Relaxed structures: W4IrPt3

A uniaxial stress strained W4IrPt3 along [010]. Positive strain is tensile. Indices refer to the conventional cell of the ordered crystal (Fmm2). The atoms and the rest of the lattice relaxed, so that the only stress is the imposed one.

W4IrPt3 (Fmm2), -1.6% uniaxial strain along [010], relaxed in r2SCAN (VASP):
{"group": "Fmm2", "cell": {"a": 5.512, "b": 8.817, "c": 9.925}, "sites": [["Ir", "4a", 0, 0, 0.5398], ["Pt", "4a", 0, 0, 0.0427], ["Pt", "8c", 0, 0.2495, 0.7085], ["W", "8b", 0.25, 0.25, 0.4578], ["W", "8d", 0.2494, 0, 0.2924]]}

W4IrPt3 (Fmm2), -1.6% uniaxial strain along [010], relaxed in PBEsol (VASP):
{"group": "Fmm2", "cell": {"a": 5.49, "b": 8.777, "c": 9.856}, "sites": [["Ir", "4a", 0, 0, 0.5402], ["Pt", "4a", 0, 0, 0.0426], ["Pt", "8c", 0, 0.2496, 0.7085], ["W", "8b", 0.25, 0.25, 0.4582], ["W", "8d", 0.2497, 0, 0.2919]]}

W4IrPt3 (Fmm2), -0.8% uniaxial strain along [010], relaxed in r2SCAN (VASP):
{"group": "Fmm2", "cell": {"a": 5.503, "b": 8.889, "c": 9.898}, "sites": [["Ir", "4a", 0, 0, 0.54], ["Pt", "4a", 0, 0, 0.0428], ["Pt", "8c", 0, 0.2495, 0.7084], ["W", "8b", 0.25, 0.25, 0.4579], ["W", "8d", 0.2495, 0, 0.2923]]}

W4IrPt3 (Fmm2), -0.8% uniaxial strain along [010], relaxed in PBEsol (VASP):
{"group": "Fmm2", "cell": {"a": 5.481, "b": 8.849, "c": 9.831}, "sites": [["Ir", "4a", 0, 0, 0.5403], ["Pt", "4a", 0, 0, 0.0426], ["Pt", "8c", 0, 0.2495, 0.7084], ["W", "8b", 0.25, 0.25, 0.4583], ["W", "8d", 0.2497, 0, 0.2918]]}

W4IrPt3 (Fmm2), +0.8% uniaxial strain along [010], relaxed in r2SCAN (VASP):
{"group": "Fmm2", "cell": {"a": 5.488, "b": 9.033, "c": 9.85}, "sites": [["Ir", "4a", 0, 0, 0.5404], ["Pt", "4a", 0, 0, 0.0429], ["Pt", "8c", 0, 0.2494, 0.7081], ["W", "8b", 0.25, 0.25, 0.4581], ["W", "8d", 0.2497, 0, 0.2921]]}

W4IrPt3 (Fmm2), +0.8% uniaxial strain along [010], relaxed in PBEsol (VASP):
{"group": "Fmm2", "cell": {"a": 5.465, "b": 8.991, "c": 9.785}, "sites": [["Ir", "4a", 0, 0, 0.5406], ["Pt", "4a", 0, 0, 0.0427], ["Pt", "8c", 0, 0.2494, 0.7082], ["W", "8b", 0.25, 0.25, 0.4585], ["W", "8d", 0.2498, 0, 0.2916]]}

W4IrPt3 (Fmm2), +1.6% uniaxial strain along [010], relaxed in r2SCAN (VASP):
{"group": "Fmm2", "cell": {"a": 5.481, "b": 9.104, "c": 9.827}, "sites": [["Ir", "4a", 0, 0, 0.5406], ["Pt", "4a", 0, 0, 0.043], ["Pt", "8c", 0, 0.2493, 0.708], ["W", "8b", 0.25, 0.25, 0.4582], ["W", "8d", 0.2497, 0, 0.292]]}

W4IrPt3 (Fmm2), +1.6% uniaxial strain along [010], relaxed in PBEsol (VASP):
{"group": "Fmm2", "cell": {"a": 5.458, "b": 9.063, "c": 9.763}, "sites": [["Ir", "4a", 0, 0, 0.5407], ["Pt", "4a", 0, 0, 0.0426], ["Pt", "8c", 0, 0.2492, 0.7082], ["W", "8b", 0.25, 0.25, 0.4587], ["W", "8d", 0.2498, 0, 0.2915]]}

W4IrPt3 (Fmm2), +1.6% uniaxial strain along [010], other dimensions held, relaxed in r2SCAN (VASP):
{"group": "Fmm2", "cell": {"a": 5.495, "b": 9.104, "c": 9.874}, "sites": [["Ir", "4a", 0, 0, 0.5404], ["Pt", "4a", 0, 0, 0.043], ["Pt", "8c", 0, 0.2493, 0.708], ["W", "8b", 0.25, 0.25, 0.4581], ["W", "8d", 0.2497, 0, 0.2921]]}

W4IrPt3 (Fmm2), +1.6% uniaxial strain along [010], other dimensions held, relaxed in PBEsol (VASP):
{"group": "Fmm2", "cell": {"a": 5.473, "b": 9.063, "c": 9.807}, "sites": [["Ir", "4a", 0, 0, 0.5405], ["Pt", "4a", 0, 0, 0.0427], ["Pt", "8c", 0, 0.2492, 0.7082], ["W", "8b", 0.25, 0.25, 0.4586], ["W", "8d", 0.2497, 0, 0.2916]]}
